Relaxed structures: La2Au2CuPt3

Biaxial strain was applied to La2Au2CuPt3 in the (001) plane. Positive strain is tensile. Indices refer to the conventional cell of the ordered crystal (Cm). The atoms and the rest of the lattice relaxed, so that the only stress is the imposed one.

La2Au2CuPt3 (Cm), relaxed in PBEsol (VASP):
{"group": "Cm", "cell": {"a": 10.583, "b": 4.342, "c": 6.878, "beta": 90.79}, "sites": [["Au", "2a", 0.2082, 0, 0.7313], ["Au", "2a", 0.2816, 0.5, 0.265], ["Cu", "2a", 0.126, 0.5, 0.566], ["La", "2a", 0.0757, 0, 0.2451], ["La", "2a", 0.4148, 0.5, 0.7517], ["Pt", "2a", 0.1157, 0.5, 0.9398], ["Pt", "2a", 0.3763, 0, 0.0548], ["Pt", "2a", 0.4017, 0, 0.4463]]}

La2Au2CuPt3 (Cm), -1.2% biaxial strain in the (001) plane, relaxed in r2SCAN (VASP):
{"group": "Cm", "cell": {"a": 10.705, "b": 4.295, "c": 7.064, "beta": 90.88}, "sites": [["Au", "2a", 0.2099, 0, 0.7325], ["Au", "2a", 0.2785, 0.5, 0.2659], ["Cu", "2a", 0.1261, 0.5, 0.567], ["La", "2a", 0.0723, 0, 0.243], ["La", "2a", 0.4176, 0.5, 0.7512], ["Pt", "2a", 0.1136, 0.5, 0.9368], ["Pt", "2a", 0.3779, 0, 0.0571], ["Pt", "2a", 0.4041, 0, 0.4464]]}

La2Au2CuPt3 (Cm), -1.2% biaxial strain in the (001) plane, relaxed in PBEsol (VASP):
{"group": "Cm", "cell": {"a": 10.455, "b": 4.29, "c": 6.984, "beta": 90.98}, "sites": [["Au", "2a", 0.2105, 0, 0.7313], ["Au", "2a", 0.2791, 0.5, 0.2653], ["Cu", "2a", 0.1268, 0.5, 0.5661], ["La", "2a", 0.0725, 0, 0.2448], ["La", "2a", 0.418, 0.5, 0.7522], ["Pt", "2a", 0.1178, 0.5, 0.9388], ["Pt", "2a", 0.3752, 0, 0.0556], ["Pt", "2a", 0.4, 0, 0.4458]]}

La2Au2CuPt3 (Cm), +1.2% biaxial strain in the (001) plane, relaxed in r2SCAN (VASP):
{"group": "Cm", "cell": {"a": 10.965, "b": 4.4, "c": 6.861, "beta": 90.38}, "sites": [["Au", "2a", 0.2053, 0, 0.7326], ["Au", "2a", 0.2829, 0.5, 0.2653], ["Cu", "2a", 0.1249, 0.5, 0.5672], ["La", "2a", 0.0788, 0, 0.243], ["La", "2a", 0.4111, 0.5, 0.7503], ["Pt", "2a", 0.1098, 0.5, 0.9396], ["Pt", "2a", 0.3792, 0, 0.055], ["Pt", "2a", 0.408, 0, 0.447]]}

La2Au2CuPt3 (Cm), +1.2% biaxial strain in the (001) plane, relaxed in PBEsol (VASP):
{"group": "Cm", "cell": {"a": 10.709, "b": 4.394, "c": 6.778, "beta": 90.56}, "sites": [["Au", "2a", 0.2061, 0, 0.7313], ["Au", "2a", 0.2837, 0.5, 0.2646], ["Cu", "2a", 0.1254, 0.5, 0.5657], ["La", "2a", 0.0787, 0, 0.2451], ["La", "2a", 0.4118, 0.5, 0.7515], ["Pt", "2a", 0.1138, 0.5, 0.941], ["Pt", "2a", 0.3771, 0, 0.0537], ["Pt", "2a", 0.4034, 0, 0.4472]]}

La2Au2CuPt3 (Cm), +2.4% biaxial strain in the (001) plane, relaxed in r2SCAN (VASP):
{"group": "Cm", "cell": {"a": 11.096, "b": 4.452, "c": 6.766, "beta": 90.05}, "sites": [["Au", "2a", 0.2033, 0, 0.7332], ["Au", "2a", 0.2849, 0.5, 0.2651], ["Cu", "2a", 0.125, 0.5, 0.5666], ["La", "2a", 0.082, 0, 0.2426], ["La", "2a", 0.4082, 0.5, 0.7502], ["Pt", "2a", 0.1073, 0.5, 0.941], ["Pt", "2a", 0.3788, 0, 0.0538], ["Pt", "2a", 0.4105, 0, 0.4475]]}

La2Au2CuPt3 (Cm), +2.4% biaxial strain in the (001) plane, relaxed in PBEsol (VASP):
{"group": "Cm", "cell": {"a": 10.836, "b": 4.446, "c": 6.68, "beta": 90.26}, "sites": [["Au", "2a", 0.2041, 0, 0.7313], ["Au", "2a", 0.2858, 0.5, 0.2641], ["Cu", "2a", 0.1249, 0.5, 0.565], ["La", "2a", 0.0817, 0, 0.2448], ["La", "2a", 0.4089, 0.5, 0.7515], ["Pt", "2a", 0.1121, 0.5, 0.9428], ["Pt", "2a", 0.3775, 0, 0.0522], ["Pt", "2a", 0.4051, 0, 0.4483]]}

La2Au2CuPt3 (Cm), +2.4% biaxial strain in the (001) plane, other dimensions held, relaxed in r2SCAN (VASP):
{"group": "Cm", "cell": {"a": 11.095, "b": 4.452, "c": 6.961, "beta": 90.66}, "sites": [["Au", "2a", 0.2044, 0, 0.7373], ["Au", "2a", 0.2838, 0.5, 0.2647], ["Cu", "2a", 0.1249, 0.5, 0.569], ["La", "2a", 0.0798, 0, 0.2408], ["La", "2a", 0.4098, 0.5, 0.7483], ["Pt", "2a", 0.1063, 0.5, 0.9371], ["Pt", "2a", 0.3808, 0, 0.0574], ["Pt", "2a", 0.4102, 0, 0.4455]]}

La2Au2CuPt3 (Cm), +2.4% biaxial strain in the (001) plane, other dimensions held, relaxed in PBEsol (VASP):
{"group": "Cm", "cell": {"a": 10.836, "b": 4.446, "c": 6.879, "beta": 90.79}, "sites": [["Au", "2a", 0.2061, 0, 0.7346], ["Au", "2a", 0.284, 0.5, 0.263], ["Cu", "2a", 0.1244, 0.5, 0.5672], ["La", "2a", 0.0794, 0, 0.2434], ["La", "2a", 0.4108, 0.5, 0.7501], ["Pt", "2a", 0.1121, 0.5, 0.9395], ["Pt", "2a", 0.3797, 0, 0.0559], ["Pt", "2a", 0.4035, 0, 0.4463]]}
